Relaxed structures: Sn7Si9

In Sn7Si9, one Sn atom in 14 (site 6 of 7) was replaced by In or Bi. All runs used one cell of 32 atoms, in which the atoms and the lattice relaxed.

Sn7Si9 (Pmm2), relaxed in r2SCAN:
{"group": "Pmm2", "cell": {"a": 4.186, "b": 4.188, "c": 23.838}, "sites": [["Si", "1a", 0, 0, 0.6263], ["Si", "1a", 0, 0, 0.8596], ["Si", "1b", 0, 0.5, 0.1904], ["Si", "1b", 0, 0.5, 0.6789], ["Si", "1c", 0.5, 0, 0.0621], ["Si", "1c", 0.5, 0, 0.3187], ["Si", "1c", 0.5, 0, 0.5738], ["Si", "1d", 0.5, 0.5, 0.5213], ["Si", "1d", 0.5, 0.5, 0.7312], ["Sn", "1a", 0, 0, 0.1265], ["Sn", "1a", 0, 0, 0.3819], ["Sn", "1b", 0, 0.5, 0.4578], ["Sn", "1b", 0, 0.5, 0.9227], ["Sn", "1c", 0.5, 0, 0.7954], ["Sn", "1d", 0.5, 0.5, 0.2545], ["Sn", "1d", 0.5, 0.5, 0.9989]]}

Sn7Si9 (Pmm2), relaxed in PBEsol:
{"group": "Pmm2", "cell": {"a": 4.174, "b": 4.177, "c": 23.717}, "sites": [["Si", "1a", 0, 0, 0.6263], ["Si", "1a", 0, 0, 0.8589], ["Si", "1b", 0, 0.5, 0.1906], ["Si", "1b", 0, 0.5, 0.6784], ["Si", "1c", 0.5, 0, 0.062], ["Si", "1c", 0.5, 0, 0.3191], ["Si", "1c", 0.5, 0, 0.5743], ["Si", "1d", 0.5, 0.5, 0.5222], ["Si", "1d", 0.5, 0.5, 0.7304], ["Sn", "1a", 0, 0, 0.1265], ["Sn", "1a", 0, 0, 0.3825], ["Sn", "1b", 0, 0.5, 0.4586], ["Sn", "1b", 0, 0.5, 0.9222], ["Sn", "1c", 0.5, 0, 0.7946], ["Sn", "1d", 0.5, 0.5, 0.2548], ["Sn", "1d", 0.5, 0.5, 0.9987]]}

Sn7Si9 (Pmm2), relaxed in r2SCAN+rVV10:
{"group": "Pmm2", "cell": {"a": 4.174, "b": 4.176, "c": 23.758}, "sites": [["Si", "1a", 0, 0, 0.6263], ["Si", "1a", 0, 0, 0.8595], ["Si", "1b", 0, 0.5, 0.1904], ["Si", "1b", 0, 0.5, 0.6788], ["Si", "1c", 0.5, 0, 0.0621], ["Si", "1c", 0.5, 0, 0.3187], ["Si", "1c", 0.5, 0, 0.5739], ["Si", "1d", 0.5, 0.5, 0.5215], ["Si", "1d", 0.5, 0.5, 0.7311], ["Sn", "1a", 0, 0, 0.1265], ["Sn", "1a", 0, 0, 0.382], ["Sn", "1b", 0, 0.5, 0.4579], ["Sn", "1b", 0, 0.5, 0.9226], ["Sn", "1c", 0.5, 0, 0.7953], ["Sn", "1d", 0.5, 0.5, 0.2545], ["Sn", "1d", 0.5, 0.5, 0.9989]]}

In substituting for Sn (site 6 of 7) in Sn7Si9 (Pmm2), 1 in 14, relaxed in r2SCAN:
32
Lattice="-4.1976 4.1402 0 4.1976 4.1402 0 0 4.1402 -24.0449" pbc="T T T"
Sn 2.099 6.263 -24.028
Sn 2.099 10.298 -24.028
Si 0 6.21 -22.53
Si 0 10.351 -22.53
Sn 0 4.14 -20.969
Sn 0 8.28 -20.969
Si -2.099 8.28 -19.451
Si 2.099 8.28 -19.448
Sn -2.099 6.21 -17.91
Sn 2.099 6.21 -17.91
Si 0 6.21 -16.382
Si 0 10.351 -16.382
Sn -0.001 4.14 -14.861
Sn 0.001 8.28 -14.861
Sn -2.099 8.28 -13.053
Sn 2.099 8.28 -13.049
Si -2.099 6.212 -11.517
Si 2.099 6.208 -11.517
Si 0 2.07 -10.266
Si 0 6.21 -10.266
Si -0.003 4.14 -8.989
Si 0.003 8.28 -8.989
Si -2.099 4.14 -7.72
Si 2.099 4.14 -7.738
Si -2.099 6.223 -6.464
Si 2.099 6.198 -6.464
Sn 0 2.07 -4.933
Sn 0 6.21 -4.933
Si -0.009 4.14 -3.382
Si 0.009 8.28 -3.382
In 2.099 4.14 -1.953
Sn -2.099 4.14 -1.888

In substituting for Sn (site 6 of 7) in Sn7Si9 (Pmm2), 1 in 14, relaxed in PBEsol:
32
Lattice="-4.1815 4.1332 0 4.1815 4.1332 0 0 4.1332 -23.9049" pbc="T T T"
Si 0 6.2 -22.409
Si 0 10.333 -22.409
Sn 0.001 4.133 -20.856
Sn -0.001 8.266 -20.856
Si -2.091 8.266 -19.337
Si 2.091 8.266 -19.337
Sn -2.091 6.199 -17.804
Sn 2.091 6.2 -17.804
Si 0 6.2 -16.274
Si 0 10.333 -16.274
Sn -0.002 4.133 -14.759
Sn 0.002 8.266 -14.759
Sn -2.091 8.266 -12.942
Sn 2.091 8.266 -12.936
Si -2.091 6.203 -11.414
Si 2.091 6.197 -11.414
Si 0 2.067 -10.179
Si 0 6.2 -10.179
Si -0.004 4.133 -8.931
Si 0.004 8.266 -8.931
Si -2.091 4.133 -7.686
Si 2.091 4.133 -7.708
Si -2.091 6.213 -6.451
Si 2.091 6.187 -6.451
Sn 0 2.067 -4.928
Sn 0 6.2 -4.928
Si -0.01 4.133 -3.383
Si 0.01 8.266 -3.383
In 2.091 4.133 -1.963
Sn -2.091 4.133 -1.888
Sn 2.091 2.126 -0.002
Sn 2.091 6.14 -0.002

Bi substituting for Sn (site 6 of 7) in Sn7Si9 (Pmm2), 1 in 14, relaxed in r2SCAN:
32
Lattice="-4.2058 4.1864 0 4.2058 4.1864 0 0 4.1864 -23.9492" pbc="T T T"
Sn -2.103 6.36 -23.882
Sn -2.103 10.386 -23.882
Si 0 6.28 -22.397
Si 0 10.466 -22.397
Sn -0.007 4.186 -20.862
Sn 0.007 8.373 -20.862
Si -2.103 8.373 -19.353
Si 2.103 8.373 -19.333
Sn -2.103 6.285 -17.812
Sn 2.103 6.274 -17.812
Si 0 6.28 -16.295
Si 0 10.466 -16.295
Sn -0.005 4.186 -14.783
Sn 0.005 8.373 -14.783
Sn -2.103 8.373 -12.994
Sn 2.103 8.373 -12.982
Si -2.103 6.284 -11.472
Si 2.103 6.275 -11.472
Si 0 2.093 -10.231
Si 0 6.28 -10.231
Si -0.005 4.186 -8.981
Si 0.005 8.373 -8.981
Si 2.103 4.186 -7.755
Si -2.103 4.186 -7.729
Si -2.103 6.293 -6.495
Si 2.103 6.266 -6.495
Sn 0 2.093 -4.971
Sn 0 6.28 -4.971
Si -0.088 4.186 -3.455
Si 0.088 8.373 -3.455
Sn -2.103 4.186 -1.855
Bi 2.103 4.186 -1.863

Bi substituting for Sn (site 6 of 7) in Sn7Si9 (Pmm2), 1 in 14, relaxed in PBEsol:
32
Lattice="-4.1963 4.1742 0 4.1963 4.1742 0 0 4.1742 -23.8211" pbc="T T T"
Sn -2.098 6.358 -23.761
Sn -2.098 10.339 -23.761
Si 0 6.261 -22.279
Si 0 10.435 -22.279
Sn -0.008 4.174 -20.749
Sn 0.008 8.348 -20.749
Si -2.098 8.348 -19.247
Si 2.098 8.348 -19.224
Sn -2.098 6.268 -17.709
Sn 2.098 6.254 -17.709
Si 0 6.261 -16.198
Si 0 10.435 -16.198
Sn -0.006 4.174 -14.69
Sn 0.006 8.348 -14.69
Sn -2.098 8.348 -12.909
Sn 2.098 8.348 -12.895
Si -2.098 6.267 -11.391
Si 2.098 6.256 -11.391
Si 0 2.087 -10.168
Si 0 6.261 -10.168
Si -0.006 4.174 -8.934
Si 0.006 8.348 -8.934
Si -2.098 4.174 -7.702
Si 2.098 4.174 -7.726
Si -2.098 6.272 -6.478
Si 2.098 6.251 -6.478
Sn 0 2.087 -4.962
Sn 0 6.261 -4.962
Si -0.073 4.174 -3.448
Si 0.073 8.348 -3.448
Sn -2.098 4.174 -1.87
Bi 2.098 4.174 -1.85

Bi substituting for Sn (site 6 of 7) in Sn7Si9 (Pmm2), 1 in 14, relaxed in r2SCAN+rVV10:
32
Lattice="-4.1903 4.1732 0 4.1903 4.1732 0 0 4.1732 -23.8754" pbc="T T T"
Sn -2.095 6.351 -23.808
Sn -2.095 10.342 -23.808
Si 0 6.26 -22.329
Si 0 10.433 -22.329
Sn -0.009 4.173 -20.799
Sn 0.009 8.346 -20.799
Si -2.095 8.346 -19.295
Si 2.095 8.346 -19.272
Sn -2.095 6.267 -17.758
Sn 2.095 6.253 -17.758
Si 0 6.26 -16.244
Si 0 10.433 -16.244
Sn -0.005 4.173 -14.738
Sn 0.005 8.346 -14.738
Sn -2.095 8.346 -12.955
Sn 2.095 8.346 -12.943
Si -2.095 6.264 -11.437
Si 2.095 6.255 -11.437
Si 0 2.087 -10.2
Si 0 6.26 -10.2
Si -0.005 4.173 -8.954
Si 0.005 8.346 -8.954
Si -2.095 4.173 -7.705
Si 2.095 4.173 -7.729
Si 2.095 6.248 -6.475
Si -2.095 6.271 -6.475
Sn 0 2.087 -4.955
Sn 0 6.26 -4.955
Si -0.078 4.173 -3.443
Si 0.078 8.346 -3.443
Sn -2.095 4.173 -1.857
Bi 2.095 4.173 -1.846
